Relaxed structures: CdMnTe2

Biaxial strain was applied to CdMnTe2 in the (100) plane. Positive strain is tensile. Indices refer to the conventional cell of the ordered crystal (Pmmm). On the cubic axes of the simpler crystal in which Mn and Cd aren't told apart, (100) is of the type {110}. The atoms and the rest of the lattice relaxed, so that the only stress is the imposed one.

CdMnTe2 (Cmmm), spin-polarized, relaxed in PBE (GPAW):
{"group": "Cmmm", "cell": {"a": 8.425, "b": 11.962, "c": 4.19}, "sites": [["Cd", "4e", 0.25, 0.25, 0], ["Mn", "2c", 0, 0.5, 0.5], ["Mn", "2d", 0, 0, 0.5], ["Te", "4g", 0.25, 0.5, 0], ["Te", "4j", 0, 0.25, 0.5]]}

CdMnTe2 (Cmmm), -2% biaxial strain in the (100) plane, spin-polarized, relaxed in PBE (GPAW) (doubtful):
{"group": "Cmmm", "cell": {"a": 8.257, "b": 11.723, "c": 4.277}, "sites": [["Cd", "4e", 0.25, 0.25, 0], ["Mn", "2c", 0, 0.5, 0.5], ["Mn", "2d", 0, 0, 0.5], ["Te", "4g", 0.2474, 0, 0], ["Te", "4j", 0, 0.2521, 0.5]]}

CdMnTe2 (Cmmm), -1% biaxial strain in the (100) plane, spin-polarized, relaxed in PBE (GPAW):
{"group": "Pmmm", "cell": {"a": 4.171, "b": 4.223, "c": 5.921}, "sites": [["Cd", "1a", 0, 0, 0], ["Mn", "1h", 0.5, 0.5, 0.5], ["Te", "1c", 0, 0, 0.5], ["Te", "1f", 0.5, 0.5, 0]]}

CdMnTe2 (Cmmm), +1% biaxial strain in the (100) plane, spin-polarized, relaxed in PBE (GPAW):
{"group": "Cmmm", "cell": {"a": 8.51, "b": 12.082, "c": 4.159}, "sites": [["Cd", "4e", 0.25, 0.25, 0], ["Mn", "2c", 0, 0.5, 0.5], ["Mn", "2d", 0, 0, 0.5], ["Te", "4g", 0.2498, 0.5, 0], ["Te", "4j", 0, 0.2498, 0.5]]}

CdMnTe2 (Cmmm), +2% biaxial strain in the (100) plane, spin-polarized, relaxed in PBE (GPAW):
{"group": "Cmmm", "cell": {"a": 8.594, "b": 12.202, "c": 4.119}, "sites": [["Cd", "4e", 0.25, 0.25, 0], ["Mn", "2c", 0, 0.5, 0.5], ["Mn", "2d", 0, 0, 0.5], ["Te", "4g", 0.2496, 0, 0], ["Te", "4j", 0, 0.2505, 0.5]]}

CdMnTe2 (Cmmm), +2% biaxial strain in the (100) plane, other dimensions held, spin-polarized, relaxed in PBE (GPAW):
{"group": "Cmmm", "cell": {"a": 8.594, "b": 12.202, "c": 4.19}, "sites": [["Cd", "4e", 0.25, 0.25, 0], ["Mn", "2c", 0, 0.5, 0.5], ["Mn", "2d", 0, 0, 0.5], ["Te", "4g", 0.2498, 0, 0], ["Te", "4j", 0, 0.2502, 0.5]]}
